Tetragonal LuGa2Ge2 from first principles

This crystal was built from LaGa2Ge2 (I4/mmm) by replacing La by Lu.

Method
The DFT code relaxed the cell in r2SCAN, with the DFT code's soft PAW datasets, plane waves to 500 eV, Gaussian smearing of 0.1 eV. A copy was also relaxed with PBEsol.

Computing times, on virtual CPUs of a shared Intel Xeon server
Method | k-points | One run
r2SCAN | 12×12×12 | 4.2 min on 1 CPU
PBEsol | 12×12×12 | 2 min on 1 CPU
r2SCAN+D3(BJ)-ATM | 12×12×12 | 3.5 min on 1 CPU
HSE06 | 10×10×10 | 2.8 min on 12 CPUs
HISS | 10×10×10 | 2.2 min on 12 CPUs
One run is the wall time to compute the 5-atom cell from scratch, at fixed geometry with those k-points, plus any analysis of its bands, orbitals and charges, which differs between methods.

A machine-learned potential finds that this structure, once disturbed, distorts and gains at least 76 meV per atom. The plasma energy is the unscreened one, from the bands' slopes on the Fermi surface, which was sampled on a fine grid of its own, and not on the k-mesh. It is not the plasmon's energy, which is shifted by transitions between bands. Among metals that have been measured, Drude fits to optical data mostly come within 10% of such values for simple and noble metals. They are up to about 40% lower for transition metals and their compounds, and lower still for strongly correlated ones. The mean over directions is a root mean square, and can be far from the value in any one direction: here the values in the basal plane and along c differ by a factor of up to 2.5. The product ρλ of resistivity and mean free path follows from the Fermi surface alone, which was sampled on a fine grid of its own, and not on the k-mesh. It assumes one mean free path λ for all electrons, and gives neither ρ nor λ by itself. The smaller it is, the less resistivity a thin film's or wire's surfaces add. As a guide to real films it is rough: among metals that have been measured, fits to resistivity against thickness match it for some, and are larger for most, at times tenfold. The mean over directions is a harmonic one, and can be far from the value in any one direction: here the values in the basal plane and along c differ by a factor of up to 4.2.

Structure
The crystal is tetragonal, I4/mmm (No. 139), with a = 4.790 Å, c = 8.687 Å. Its sites are Ga 4e (0, 0, 0.361); Ge 4d (0, 1/2, 1/4); Lu 2a (0, 0, 0).

Properties
Property | Method and value
Formation energy (eV/atom) | r2SCAN gives −0.117, PBEsol gives −0.158
Volume per atom (Å³) | r2SCAN gives 19.93, PBEsol gives 19.67
Drude plasma energy (mean over directions), in eV | r2SCAN gives 7.66, PBEsol gives 7.58
Resistivity times mean free path, ρλ (mean over directions), in 10⁻¹⁶ Ω m² | r2SCAN gives 9.8, PBEsol gives 9.3

It has no band gap in r2SCAN. It has none in HSE06 or HISS either.

Stability
At 0 K, PBEsol finds it unstable against strain.